Relaxed structures: SnGeO4

Biaxial strain was applied to SnGeO4 in the (100) plane. Positive strain is tensile. Indices refer to the conventional cell of the ordered crystal (P2/c). The atoms and the rest of the lattice relaxed, so that the only stress is the imposed one.

SnGeO4 (P2/c), -1.2% biaxial strain in the (100) plane, relaxed in r2SCAN:
{"group": "P2/c", "cell": {"a": 4.608, "b": 5.449, "c": 4.931, "beta": 92.61}, "sites": [["Ge", "2e", 0, 0.1565, 0.75], ["O", "4g", 0.2182, 0.0988, 0.4384], ["O", "4g", 0.2572, 0.3824, 0.9033], ["Sn", "2f", 0.5, 0.3207, 0.25]]}

SnGeO4 (P2/c), -1.2% biaxial strain in the (100) plane, relaxed in PBEsol:
{"group": "P2/c", "cell": {"a": 4.623, "b": 5.462, "c": 4.946, "beta": 92.75}, "sites": [["Ge", "2e", 0, 0.1576, 0.75], ["O", "4g", 0.2194, 0.0969, 0.4398], ["O", "4g", 0.2566, 0.3846, 0.9041], ["Sn", "2f", 0.5, 0.3191, 0.25]]}

SnGeO4 (P2/c), -2.4% biaxial strain in the (100) plane, relaxed in r2SCAN:
{"group": "P2/c", "cell": {"a": 4.662, "b": 5.383, "c": 4.871, "beta": 92.7}, "sites": [["Ge", "2e", 0, 0.1602, 0.75], ["O", "4g", 0.2177, 0.0973, 0.4397], ["O", "4g", 0.2574, 0.3848, 0.9033], ["Sn", "2f", 0.5, 0.3163, 0.25]]}

SnGeO4 (P2/c), -2.4% biaxial strain in the (100) plane, relaxed in PBEsol:
{"group": "P2/c", "cell": {"a": 4.678, "b": 5.395, "c": 4.886, "beta": 92.88}, "sites": [["Ge", "2e", 0, 0.1614, 0.75], ["O", "4g", 0.2189, 0.0952, 0.4414], ["O", "4g", 0.2569, 0.3873, 0.9042], ["Sn", "2f", 0.5, 0.3144, 0.25]]}

SnGeO4 (P2/c), -3.6% biaxial strain in the (100) plane, relaxed in r2SCAN:
{"group": "P2/c", "cell": {"a": 4.714, "b": 5.317, "c": 4.811, "beta": 92.82}, "sites": [["Ge", "2e", 0, 0.164, 0.75], ["O", "4g", 0.2172, 0.0958, 0.4411], ["O", "4g", 0.2578, 0.3874, 0.9034], ["Sn", "2f", 0.5, 0.3116, 0.25]]}

SnGeO4 (P2/c), -3.6% biaxial strain in the (100) plane, relaxed in PBEsol:
{"group": "P2/c", "cell": {"a": 4.731, "b": 5.329, "c": 4.826, "beta": 93.04}, "sites": [["Ge", "2e", 0, 0.1654, 0.75], ["O", "4g", 0.2185, 0.0935, 0.443], ["O", "4g", 0.2573, 0.39, 0.9043], ["Sn", "2f", 0.5, 0.3095, 0.25]]}

SnGeO4 (P2/c), -3.6% biaxial strain in the (100) plane, other dimensions held, relaxed in r2SCAN:
{"group": "P2/c", "cell": {"a": 4.554, "b": 5.317, "c": 4.811, "beta": 92.44}, "sites": [["Ge", "2e", 0, 0.1614, 0.75], ["O", "4g", 0.2213, 0.0945, 0.4415], ["O", "4g", 0.2544, 0.388, 0.9042], ["Sn", "2f", 0.5, 0.3159, 0.25]]}

SnGeO4 (P2/c), -3.6% biaxial strain in the (100) plane, other dimensions held, relaxed in PBEsol:
{"group": "P2/c", "cell": {"a": 4.568, "b": 5.329, "c": 4.826, "beta": 92.56}, "sites": [["Ge", "2e", 0, 0.1629, 0.75], ["O", "4g", 0.2227, 0.0922, 0.4433], ["O", "4g", 0.2537, 0.3906, 0.9053], ["Sn", "2f", 0.5, 0.3139, 0.25]]}
